Relaxed structures: RhCo3Ag2

In RhCo3Ag2, every Co atom was replaced by Mn, Ni or Cu. Each began in the structure of RhCo3Ag2, and the atoms and the lattice relaxed within its symmetry.

RhCo3Ag2 (Amm2), spin-polarized, unstable to distortion according to a learned potential, relaxed in r2SCAN:
{"group": "Amm2", "cell": {"a": 4.393, "b": 7.965, "c": 4.702}, "sites": [["Ag", "4e", 0.5, 0.1695, 0.4932], ["Co", "2b", 0.5, 0, 0.0006], ["Co", "4d", 0, 0.1543, 0.1628], ["Rh", "2a", 0, 0, 0.6873]]}

RhCo3Ag2 (Amm2), spin-polarized, unstable to distortion according to a learned potential, relaxed in PBEsol:
{"group": "Amm2", "cell": {"a": 4.303, "b": 7.889, "c": 4.65}, "sites": [["Ag", "4e", 0.5, 0.1696, 0.4919], ["Co", "2b", 0.5, 0, 0.0003], ["Co", "4d", 0, 0.1556, 0.1635], ["Rh", "2a", 0, 0, 0.6889]]}

RhCo3Ag2 (Amm2), spin-polarized, unstable to distortion according to a learned potential, relaxed in HSE06:
{"group": "Amm2", "cell": {"a": 4.478, "b": 7.977, "c": 4.925}, "sites": [["Ag", "4e", 0.5, 0.1686, 0.4886], ["Co", "2b", 0.5, 0, 0.9918], ["Co", "4d", 0, 0.1553, 0.1655], ["Rh", "2a", 0, 0, 0.7002]]}

RhMn3Ag2 (Amm2), spin-polarized, not the ground state, relaxed in PBEsol:
{"group": "Amm2", "cell": {"a": 4.592, "b": 8.195, "c": 4.74}, "sites": [["Ag", "4e", 0.5, 0.1652, 0.4879], ["Mn", "2b", 0.5, 0, 0.9783], ["Mn", "4d", 0, 0.1669, 0.1746], ["Rh", "2a", 0, 0, 0.6968]]}

RhMn3Ag2 (Amm2), spin-polarized, not the ground state, relaxed in HSE06:
{"group": "Amm2", "cell": {"a": 4.762, "b": 8.44, "c": 4.943}, "sites": [["Ag", "4e", 0.5, 0.1642, 0.4841], ["Mn", "2b", 0.5, 0, 0.9637], ["Mn", "4d", 0, 0.1704, 0.1806], ["Rh", "2a", 0, 0, 0.7069]]}

RhNi3Ag2 (Amm2), spin-polarized, unstable to distortion according to a learned potential, relaxed in PBEsol:
{"group": "Amm2", "cell": {"a": 4.331, "b": 7.834, "c": 4.628}, "sites": [["Ag", "4e", 0.5, 0.1694, 0.4869], ["Ni", "2b", 0.5, 0, 0.9939], ["Ni", "4d", 0, 0.1584, 0.1673], ["Rh", "2a", 0, 0, 0.6979]]}

RhNi3Ag2 (Amm2), spin-polarized, unstable to distortion according to a learned potential, relaxed in HSE06:
{"group": "Amm2", "cell": {"a": 4.447, "b": 8.183, "c": 4.707}, "sites": [["Ag", "4e", 0.5, 0.1681, 0.5055], ["Ni", "2b", 0.5, 0, 0.0047], ["Ni", "4d", 0, 0.1638, 0.8375], ["Rh", "2a", 0, 0, 0.3093]]}

RhCu3Ag2 (Amm2), relaxed in PBEsol:
{"group": "Amm2", "cell": {"a": 4.396, "b": 7.912, "c": 4.68}, "sites": [["Ag", "4e", 0.5, 0.1688, 0.4875], ["Cu", "2b", 0.5, 0, 0.99], ["Cu", "4d", 0, 0.1617, 0.1714], ["Rh", "2a", 0, 0, 0.692]]}

RhCu3Ag2 (Amm2), relaxed in HSE06:
{"group": "Amm2", "cell": {"a": 4.446, "b": 8.045, "c": 4.762}, "sites": [["Ag", "4e", 0.5, 0.1687, 0.488], ["Cu", "2b", 0.5, 0, 0.9882], ["Cu", "4d", 0, 0.1618, 0.1714], ["Rh", "2a", 0, 0, 0.693]]}
